Computed properties of YAgTe2 (P2/m)

This crystal was modelled from YAgS2 (P2/m) by replacing S by Te.

We optimised the atoms and lattice with plane-wave PBEsol in our DFT code, keeping the symmetry. We then ran the hybrid HSE06 (VASP) on the result. For comparison we relaxed it with the machine-learned potential PET-OMat-S+D3(BJ).

Computing times, on virtual CPUs of a shared AMD EPYC server
Method | k-points | One run
PBEsol (our DFT code) | 4×6×4 | 56 s on 1 CPU
r2SCAN (our DFT code) | 4×6×4 | 81 s on 1 CPU
HSE06 (VASP) | 2×4×2 | not given
Hartree-Fock (VASP) | 2×4×2 | not given
PET-OMat-S+D3(BJ) | n/a | under 1 s on 1 CPU
One run is the wall time to compute the 8-atom cell from scratch, at fixed geometry with those k-points, plus any analysis of its bands, orbitals and charges, which differs between methods.

Spin-orbit coupling is left out of the properties listed below, though the crystal holds Te.

The crystal is monoclinic (P2/m). Its primitive cell in POSCAR format:
YAgTe2
1.0
7.1231 0 0.1468
0 4.4099 0
0.0111 0 7.5879
Te Y Ag
4 2 2
Direct
0.239 0 0.3184
0.761 0 0.6816
0.2469 0.5 0.8422
0.7531 0.5 0.1578
0 0 0
0 0.5 0.5
0.37 0 0.6569
0.63 0 0.3431

Property | PBEsol | HSE06 | PET-OMat-S+D3(BJ)
Band gap (eV) | 0.44 | 1.15 | n/a
Formation energy (eV/atom) | −0.891 | n/a | −0.881
Volume per atom (Å³) | 29.79 | n/a | 30.01
Bulk modulus (GPa) | 40 | n/a | 39

In PBEsol the gap is indirect; the valence edge is mainly Te p; the conduction edge is mainly Y d. Hartree-Fock typically makes a semiconductor's gap 5.9 eV too wide. Hartree-Fock in the program VASP disagrees on the band gap, giving 6.48 eV. TASK in the program GPAW has no result, as it didn't converge within the allowed steps.

A sample of this composition has been made, with a cell that fits P-421m (Pöhls et al., 2018).

At 0 K, PBEsol finds no imaginary vibration at the zone centre.